Relaxed structures: MgV2O6

One point defect at a time was put into MgV2O6: O vacancy (5-fold site); O vacancy (3-fold site); Mg-on-V antisite. The perfect cell has 27 atoms. Its lattice was held, and the atoms relaxed.

A neutral O vacancy (5-fold site) in MgV2O6 (C2/m), 27-atom cell, spin-polarized, relaxed in PBE (VASP):
26
Lattice="1.4049 0 -6.9515 -5.035 -5.2075 -0.4453 -5.035 5.2075 -0.4453" pbc="T T T"
O -6.166 -1.55 -7.079
O -6.166 1.55 -7.079
V -6.366 0 -6.182
O -0.863 0 -6.207
V -1.276 -1.756 -5.864
V -1.276 1.756 -5.864
O -7.932 0 -5.665
O -2.804 -1.737 -5.269
O -2.804 1.737 -5.269
O -5.265 -3.15 -5.037
O -5.265 3.15 -5.037
O -5.284 0 -4.895
Mg -9.252 0 -4.221
Mg -4.317 -1.721 -3.881
Mg -4.317 1.721 -3.881
O -3.469 -3.536 -2.872
O -3.381 0 -2.944
O -3.469 3.536 -2.872
O -5.75 -1.641 -2.477
O -5.75 1.641 -2.477
O -0.806 0 -2.213
V -7.34 -1.83 -2.061
V -7.34 1.83 -2.061
V -2.339 0 -1.62
O -2.625 -1.671 -0.933
O -2.625 1.671 -0.933

A neutral Mg-on-V antisite in MgV2O6 (C2/m), 27-atom cell, spin-polarized, relaxed in PBE (VASP):
27
Lattice="1.4049 0 -6.9515 -5.035 -5.2075 -0.4453 -5.035 5.2075 -0.4453" pbc="T T T"
O -5.798 -1.723 -6.83
O -5.798 1.723 -6.83
V -6.239 0 -6.298
O -0.909 0 -6.321
O -7.832 0 -5.881
V -1.251 -1.745 -5.825
V -1.251 1.745 -5.825
O -2.771 -1.785 -5.2
O -2.771 1.785 -5.2
O -5.207 -3.446 -4.936
O -5.318 0 -4.882
O -5.207 3.446 -4.936
Mg -9.234 0 -4.499
Mg -4.365 -1.769 -3.907
Mg -4.365 1.769 -3.907
O -3.537 0 -3.083
O -3.435 -3.553 -2.922
O -3.435 3.553 -2.922
O -5.897 -1.829 -2.564
O -5.897 1.829 -2.564
O -0.666 0 -2.332
V -7.444 -1.758 -1.983
V -7.444 1.758 -1.983
O -7.736 0 -1.411
Mg -2.427 0 -1.431
O -2.891 -1.835 -0.921
O -2.891 1.835 -0.921
